Relaxed structures: Mn3Pt

The amount of Ru in Mn3Pt was varied, by putting it in place of one Mn atom in cells of 32, 16 and 8 atoms. In each cell the atoms and the lattice relaxed.

Mn3Pt (Pm-3m), spin-polarized, relaxed in HSEsol (doubtful):
{"group": "Pm-3m", "cell": {"a": 3.969}, "sites": [["Mn", "3c", 0, 0.5, 0.5], ["Pt", "1a", 0, 0, 0]]}

Ru substituting for Mn in Mn3Pt (Pm-3m), 4.17% Ru, spin-polarized, relaxed in PBEsol (doubtful):
{"group": "P4/mmm", "cell": {"a": 7.304, "c": 7.328}, "sites": [["Mn", "1b", 0, 0, 0.5], ["Mn", "1c", 0.5, 0.5, 0], ["Mn", "1d", 0.5, 0.5, 0.5], ["Mn", "2e", 0, 0.5, 0.5], ["Mn", "2f", 0, 0.5, 0], ["Mn", "8s", 0, 0.2492, 0.2489], ["Mn", "8t", 0.2499, 0.5, 0.2511], ["Pt", "4j", 0.2531, 0.2531, 0], ["Pt", "4k", 0.2497, 0.2497, 0.5], ["Ru", "1a", 0, 0, 0]]}

Ru substituting for Mn in Mn3Pt (Pm-3m), 8.33% Ru, spin-polarized, relaxed in PBEsol (doubtful):
{"group": "I4/mmm", "cell": {"a": 7.327, "c": 7.312}, "sites": [["Mn", "2b", 0, 0, 0.5], ["Mn", "4c", 0, 0.5, 0], ["Mn", "16n", 0, 0.2496, 0.248], ["Pt", "8h", 0.2468, 0.2468, 0.5], ["Ru", "2a", 0, 0, 0]]}

Ru substituting for Mn in Mn3Pt (Pm-3m), 16.7% Ru, spin-polarized, relaxed in PBEsol (doubtful):
{"group": "I4/mmm", "cell": {"a": 5.219, "c": 7.272}, "sites": [["Mn", "2a", 0, 0, 0], ["Mn", "8f", 0.25, 0.25, 0.25], ["Pt", "4c", 0, 0.5, 0], ["Ru", "2b", 0, 0, 0.5]]}
